Relaxed structures: Mg2Ge2PBi3

Shear strain was applied to Mg2Ge2PBi3 between [001] and [010]. The strain is the decrease of the right angle between them, in hundredths of a radian. Indices refer to the conventional cell of the ordered crystal (C2). Only the atoms relaxed in the strained cells.

Mg2Ge2PBi3 (C2), relaxed in SOGGA (VASP):
{"group": "C2", "cell": {"a": 12.999, "b": 6.597, "c": 6.153, "beta": 115.17}, "sites": [["Bi", "2a", 0, 0.6934, 0], ["Bi", "4c", 0.2398, 0.7393, 0.7497], ["Ge", "4c", 0.1253, 0.4652, 0.3979], ["Mg", "4c", 0.0974, 0.0296, 0.8354], ["P", "2b", 0, 0.2772, 0.5]]}

Mg2Ge2PBi3 (C2), relaxed in r2SCAN+rVV10 (our DFT code):
{"group": "C2", "cell": {"a": 13.28, "b": 6.506, "c": 6.238, "beta": 115.86}, "sites": [["Bi", "2a", 0, 0.7073, 0], ["Bi", "4c", 0.2457, 0.7362, 0.7459], ["Ge", "4c", 0.1212, 0.4678, 0.392], ["Mg", "4c", 0.1053, 0.0239, 0.8305], ["P", "2b", 0, 0.2759, 0.5]]}

Mg2Ge2PBi3 (C2), relaxed in AM05 (SIESTA):
{"group": "C2", "cell": {"a": 13.315, "b": 6.609, "c": 6.255, "beta": 115.18}, "sites": [["Bi", "2a", 0, 0.7035, 0], ["Bi", "4c", 0.2424, 0.7345, 0.7474], ["Ge", "4c", 0.1231, 0.4663, 0.3911], ["Mg", "4c", 0.1028, 0.0282, 0.8301], ["P", "2b", 0, 0.2775, 0.5]]}

Mg2Ge2PBi3 (C2), +2.25% shear strain between [001] and [010], relaxed in r2SCAN (our DFT code):
8
Lattice="-2.9241 -3.2909 -6.0254 -2.8496 3.2275 -6.0252 6.2691 0.0694 0.0229" pbc="T T T"
Mg -4.083 0.135 -10.785
Bi 0.367 1.526 -8.967
Ge -1.142 -0.223 -7.477
P 0.246 -1.46 -6.02
Bi 3.406 1.395 -5.958
Ge 1.614 -0.19 -4.564
Bi 0.138 1.553 -3.046
Mg 4.603 0.183 -1.282

Mg2Ge2PBi3 (C2), +2.25% shear strain between [001] and [010], relaxed in PBEsol (our DFT code):
8
Lattice="-2.8559 -3.3201 -5.9473 -2.7823 3.256 -5.9475 6.1975 0.07 -0.0136" pbc="T T T"
Mg -4.002 0.352 -10.685
Bi 0.336 1.571 -8.831
Ge -1.122 -0.315 -7.467
P 0.371 -1.476 -6.05
Bi -2.625 1.247 -5.753
Ge 1.572 -0.139 -4.535
Bi -0.032 1.572 -3.118
Mg 4.673 0.062 -1.188

Mg2Ge2PBi3 (C2), +2.25% shear strain between [001] and [010], relaxed in r2SCAN+rVV10 (our DFT code):
8
Lattice="-2.9105 -3.2849 -5.9866 -2.8364 3.2215 -5.9863 6.2374 0.0693 0.024" pbc="T T T"
Mg -4.074 0.14 -10.73
Bi 0.368 1.527 -8.903
Ge -1.136 -0.225 -7.435
P 0.248 -1.456 -5.985
Bi 3.392 1.384 -5.91
Ge 1.6 -0.189 -4.527
Bi 0.124 1.558 -3.032
Mg 4.591 0.177 -1.261

Mg2Ge2PBi3 (C2), +2.25% shear strain between [001] and [010], relaxed in AM05 (SIESTA):
8
Lattice="-2.8837 -3.3365 -6.0183 -2.8093 3.2722 -6.0185 6.2573 0.0704 -0.0134" pbc="T T T"
Mg -4.013 0.314 -10.795
Bi 0.36 1.557 -8.95
Ge -1.142 -0.294 -7.543
P 0.353 -1.473 -6.107
Bi -2.69 1.288 -5.858
Ge 1.611 -0.151 -4.585
Bi 0.008 1.563 -3.132
Mg 4.675 0.086 -1.224

Mg2Ge2PBi3 (C2), +4.5% shear strain between [001] and [010], relaxed in r2SCAN (our DFT code):
8
Lattice="-2.9613 -3.3227 -6.0256 -2.8123 3.1958 -6.025 6.2691 0.1388 0.0229" pbc="T T T"
Mg -4.076 0.115 -10.808
Bi 0.371 1.517 -8.957
Ge -1.15 -0.239 -7.482
P 0.247 -1.459 -6.025
Bi 3.429 1.43 -5.916
Ge 1.602 -0.17 -4.569
Bi 0.141 1.573 -3.04
Mg 4.617 0.211 -1.302

Mg2Ge2PBi3 (C2), +4.5% shear strain between [001] and [010], relaxed in PBEsol (our DFT code):
8
Lattice="-2.8927 -3.3521 -5.9472 -2.7454 3.224 -5.9476 6.1975 0.1401 -0.0136" pbc="T T T"
Mg -4.007 0.354 -10.714
Bi 0.335 1.57 -8.816
Ge -1.131 -0.337 -7.477
P 0.378 -1.478 -6.06
Bi -2.582 1.195 -5.691
Ge 1.555 -0.115 -4.545
Bi -0.047 1.592 -3.123
Mg 4.702 0.083 -1.199

Mg2Ge2PBi3 (C2), +4.5% shear strain between [001] and [010], relaxed in r2SCAN+rVV10 (our DFT code):
8
Lattice="-2.9476 -3.3165 -5.9867 -2.7993 3.1899 -5.9862 6.2374 0.1386 0.024" pbc="T T T"
Mg -4.066 0.128 -10.753
Bi 0.367 1.52 -8.894
Ge -1.146 -0.244 -7.442
P 0.253 -1.456 -5.993
Bi 3.423 1.416 -5.861
Ge 1.585 -0.166 -4.534
Bi 0.121 1.578 -3.027
Mg 4.609 0.197 -1.279

Mg2Ge2PBi3 (C2), +4.5% shear strain between [001] and [010], relaxed in AM05 (SIESTA):
8
Lattice="-2.9209 -3.3687 -6.0183 -2.7722 3.2401 -6.0186 6.2573 0.1408 -0.0134" pbc="T T T"
Mg -4.017 0.341 -10.82
Bi 0.345 1.56 -8.933
Ge -1.156 -0.325 -7.557
P 0.371 -1.478 -6.13
Bi -2.629 1.229 -5.779
Ge 1.586 -0.122 -4.6
Bi -0.023 1.585 -3.146
Mg 4.716 0.089 -1.229

Mg2Ge2PBi3 (C2), +6.75% shear strain between [001] and [010], relaxed in r2SCAN (our DFT code):
8
Lattice="-2.9986 -3.3544 -6.0257 -2.7751 3.164 -6.0249 6.2691 0.2083 0.0229" pbc="T T T"
Mg -4.067 0.098 -10.83
Bi 0.375 1.509 -8.948
Ge -1.159 -0.255 -7.487
P 0.248 -1.458 -6.031
Bi 3.454 1.462 -5.873
Ge 1.59 -0.149 -4.575
Bi 0.141 1.592 -3.036
Mg 4.633 0.239 -1.319

Mg2Ge2PBi3 (C2), +6.75% shear strain between [001] and [010], relaxed in PBEsol (our DFT code):
8
Lattice="-2.9296 -3.3841 -5.9472 -2.7086 3.192 -5.9477 6.1975 0.2101 -0.0136" pbc="T T T"
Mg -4.018 0.338 -10.747
Bi 0.345 1.571 -8.801
Ge -1.133 -0.352 -7.486
P 0.375 -1.483 -6.061
Bi -2.553 1.145 -5.644
Ge 1.54 -0.097 -4.553
Bi -0.05 1.615 -3.122
Mg 4.729 0.118 -1.212

Mg2Ge2PBi3 (C2), +6.75% shear strain between [001] and [010], relaxed in SOGGA (VASP):
8
Lattice="-2.8979 -3.3954 -5.8696 -2.6785 3.2027 -5.8705 6.153 0.2108 -0.0248" pbc="T T T"
Mg -4.038 0.373 -10.677
Bi 0.362 1.615 -8.669
Ge -1.091 -0.366 -7.428
P 0.4 -1.497 -6
Bi -2.48 1.082 -5.52
Ge 1.502 -0.091 -4.494
Bi -0.091 1.646 -3.103
Mg 4.763 0.103 -1.155

Mg2Ge2PBi3 (C2), +6.75% shear strain between [001] and [010], relaxed in r2SCAN+rVV10 (our DFT code):
8
Lattice="-2.9846 -3.3482 -5.9869 -2.7623 3.1582 -5.986 6.2374 0.2079 0.024" pbc="T T T"
Mg -4.062 0.118 -10.778
Bi 0.366 1.513 -8.884
Ge -1.155 -0.264 -7.448
P 0.259 -1.458 -6.001
Bi 3.454 1.445 -5.811
Ge 1.569 -0.142 -4.541
Bi 0.116 1.6 -3.023
Mg 4.63 0.219 -1.296

Mg2Ge2PBi3 (C2), +6.75% shear strain between [001] and [010], relaxed in AM05 (SIESTA):
8
Lattice="-2.9581 -3.4009 -6.0182 -2.735 3.2079 -6.0187 6.2573 0.2111 -0.0134" pbc="T T T"
Mg -4.021 0.329 -10.847
Bi 0.352 1.558 -8.919
Ge -1.162 -0.342 -7.564
P 0.37 -1.481 -6.133
Bi -2.599 1.181 -5.731
Ge 1.573 -0.103 -4.609
Bi -0.026 1.604 -3.147
Mg 4.74 0.121 -1.245
